Cubic Sr2CrReO6 from first principles

The starting structure is Materials Project mp-1205958.

VASP relaxed the atoms and the lattice in PBE+U, with PBE PAW potentials (O, Cr_pv, Sr_sv, Re), a 520 eV cutoff, Gaussian smearing of 0.05 eV, U = 3.7 eV on Cr d and 5×5×5 k-points along the computed cell's own vectors. r2SCAN was run once at that geometry, with no U, from the same starting spins. Its potential for Cr has the 3p shell in the core. The spins are collinear and spin–orbit coupling is left out, so no moment has an orbital part. An atom's moment is the part within a sphere round it, so the atoms' moments needn't add up to the cell's. In a test, such moments on V to Ni lay typically 0.2 to 0.4 μB from measured ordered moments. In a test, a search of spin orders like the one below ended with antiparallel spins for three in four known antiferromagnets, and with parallel ones for seven in eight ferromagnets.

Computing times, on virtual CPUs of a shared server
Method | k-points | Work | Runs | Total CPU time
PBE+U (VASP) | 5×5×5 | 1 cell of 10 atoms, relaxed | 6 | 69 min
r2SCAN (VASP) | 5×5×5 | 1 cell of 10 atoms, fixed geometry | 1 | 6.7 min
A total includes any relaxation, mostly from another method's geometry, and further runs for band edges, spin states, other properties or references, whose cells and meshes can differ.

A machine-learned potential finds that the relaxed structure, once disturbed, distorts and gains about 6 meV per atom or more. In a metal, r2SCAN tends to overstate moments. The PBE+U formation energy is against the pure elements, each relaxed by the same method but with no U on Cr. It includes the fitted corrections of Wang et al. (2021) that the Materials Project uses: −0.687 eV for each O and −1.999 eV for each Cr. In a test on known compounds, such values lay typically 0.05 eV per atom from measured enthalpies, and over 0.18 in one case of ten. It doesn't show whether the crystal is stable against other compounds.

The crystal is cubic (Fm-3m). Its 10-atom cell in JSON:
{"lattice_angstrom": [[0.0, 3.9627, 3.9627], [3.9627, 0.0, 3.9627], [3.9627, 3.9627, 0.0]], "species": ["O", "O", "O", "O", "O", "O", "Cr", "Sr", "Sr", "Re"], "fractional": [[0.7513, 0.2487, 0.2487], [0.2487, 0.7513, 0.7513], [0.2487, 0.7513, 0.2487], [0.7513, 0.2487, 0.7513], [0.2487, 0.2487, 0.7513], [0.7513, 0.7513, 0.2487], [0.5, 0.5, 0.5], [0.25, 0.25, 0.25], [0.75, 0.75, 0.75], [0.0, 0.0, 0.0]]}

Spin moments in μB, in the same order of atoms:
PBE+U: −0.04 −0.04 −0.04 −0.04 −0.04 −0.04 2.73 −0.01 −0.01 −1.42
r2SCAN: 0.05 0.05 0.05 0.05 0.05 0.05 2.59 0.00 0.00 0.83

Property | Method and value
Net spin moment of the 10-atom cell | PBE+U gives 1.00 μB, r2SCAN gives 3.87 μB
Formation energy | PBE+U gives −2.666 eV/atom
Volume | PBE+U gives 12.45 Å³ per atom

In PBE+U the state given has antiparallel spins that don't cancel, and no gap or one of under 0.1 eV. Its spins started with sizes of 4 μB on Cr and 1 μB on Re. The crystal was first relaxed from a start with parallel spins, and two other patterns of signs were then tried at that geometry. The first state is the one given. The nearest other had antiparallel spins that cancel, and lay 186 meV per atom of Cr or Re above it. An order that wasn't tried may lie lower. The relaxation kept the symmetry of the atoms and their starting spins. Any distortions of under 0.02 Å were then averaged out. r2SCAN reached another spin state than PBE+U did.

The measured lattice constant a is 7.8152 Å at 295 K (Michalik et al., 2007), while PBE+U gives 7.925 Å. The measured saturation moment per atom is 0.129 μB (Hauser et al., 2012; it includes the orbital moment; on deposited layers), while PBE+U gives 0.10 μB.